Relaxed structures: AlP

The crystal structure of AlP at 2 GPa was changed from P63/mmc to NiAs type, P-6m2 or WC type. The composition was held, and the atoms and the lattice relaxed at 2 GPa within each structure's symmetry.

AlP (P63/mmc), at 2 GPa, started as P63/mmc, relaxed in LDA (VASP):
{"group": "P6_3/mmc", "cell": {"a": 3.9, "c": 6.407}, "sites": [["Al", "2b", 0, 0, 0.25], ["P", "2d", "1/3", "2/3", 0.75]]}

AlP (P63/mmc), at 2 GPa, started as P63/mmc, relaxed in r2SCAN+rVV10 (VASP):
{"group": "P6_3/mmc", "cell": {"a": 3.892, "c": 7.11}, "sites": [["Al", "2b", 0, 0, 0.25], ["P", "2d", "1/3", "2/3", 0.75]]}

AlP (P63/mmc), at 2 GPa, started as NiAs type, relaxed in rev-vdW-DF2 (Quantum ESPRESSO):
{"group": "P6_3/mmc", "cell": {"a": 3.575, "c": 5.751}, "sites": [["Al", "2a", 0, 0, 0], ["P", "2c", "1/3", "2/3", 0.25]]}

AlP (P63/mmc), at 2 GPa, started as NiAs type, relaxed in LDA (VASP):
{"group": "P6_3/mmc", "cell": {"a": 3.538, "c": 5.688}, "sites": [["Al", "2a", 0, 0, 0], ["P", "2c", "1/3", "2/3", 0.25]]}

AlP (P63/mmc), at 2 GPa, started as NiAs type, relaxed in r2SCAN+rVV10 (VASP):
{"group": "P6_3/mmc", "cell": {"a": 3.567, "c": 5.664}, "sites": [["Al", "2a", 0, 0, 0], ["P", "2c", "1/3", "2/3", 0.25]]}

AlP (P-6m2), at 2 GPa, relaxed in rev-vdW-DF2 (Quantum ESPRESSO):
{"group": "P-6m2", "cell": {"a": 3.529, "c": 3.056}, "sites": [["Al", "1a", 0, 0, 0], ["P", "1d", "1/3", "2/3", 0.5]]}

AlP (P-6m2), at 2 GPa, relaxed in LDA (VASP):
{"group": "P-6m2", "cell": {"a": 3.489, "c": 3.018}, "sites": [["Al", "1a", 0, 0, 0], ["P", "1d", "1/3", "2/3", 0.5]]}

AlP (P-6m2), at 2 GPa, relaxed in r2SCAN+rVV10 (VASP):
{"group": "P-6m2", "cell": {"a": 3.526, "c": 3.002}, "sites": [["Al", "1a", 0, 0, 0], ["P", "1d", "1/3", "2/3", 0.5]]}
